Computed properties of Cu2I4BrCl (Pm)

Cu2I4BrCl was modelled from CuI2Br (P21/m) by replacing 50% of the Br by Cl in an ordered pattern.

How was it computed?
r2SCAN: meta-GGA DFT (VASP), gave the structure
G0W0@r2SCAN: many-body GW (VASP), at the r2SCAN geometry

Computing times, on virtual CPUs of a shared Intel Xeon server
Method | k-points | One run
r2SCAN (VASP) | 6×2×5 | not given
r2SCAN (GPAW) | 6×2×5 | 5.9 min on 6 CPUs
rSCAN (VASP) | 6×2×5 | not given
HSE06 (Quantum ESPRESSO) | 3×1×3 | not given
DD-PBE0 (VASP) | 3×1×3 | not given
G0W0@r2SCAN (VASP) | 4×1×3 | not given
evGW0@r2SCAN (VASP) | 3×1×2 | not given
One run is the wall time to compute the 8-atom cell from scratch, at fixed geometry with those k-points, plus any analysis of its bands, orbitals and charges, which differs between methods. One run of DD-PBE0 (VASP) leaves out the run for its permittivity.

The G0W0@r2SCAN gap is rough, as its basis and k-mesh aren't fully converged. Spin-orbit coupling is left out of the properties listed below, though the crystal holds I. The formation energy's elemental references include the Br2 molecule and the I2 molecule.

Where are the atoms?
The crystal is monoclinic (Pm). Its primitive cell in extended XYZ format, in Å:
8
Lattice="4.0649 0 0.2627 0 12.1369 0 -1.5136 0 5.0427" pbc="T T T"
Cu 3.633 9.103 0.857
Cu -1.045 3.034 4.543
Cl 1.466 9.103 1.935
Br 1.105 3.034 3.281
I 0.367 0.939 0.945
I 2.156 11.141 4.358
I 2.156 7.064 4.358
I 0.367 5.129 0.945

What is known of its stability?
At 0 K, PBEsol in the program GPAW finds no imaginary vibration at the zone centre.

What does the calculation predict?
Property | Method and value
Band gap (eV) | r2SCAN gives 0.64, G0W0@r2SCAN gives 1.20
Formation energy (eV/atom) | r2SCAN gives −0.381
Volume per atom (Å³) | r2SCAN gives 31.70
Bulk modulus (GPa) | r2SCAN gives 18

In r2SCAN the gap is indirect; the valence edge is mainly Cu d; the conduction edge is mainly I p. The self-consistent evGW0@r2SCAN in the program VASP gives a band gap of 1.35 eV. Local-orbital LDA in the program SIESTA disagrees on the formation energy, giving −0.697 eV/atom. TM in the program VASP has no result, as its relaxation didn't settle in 14 steps. The tight-binding model GFN1-xTB has no result, as it relaxes the crystal to another structure.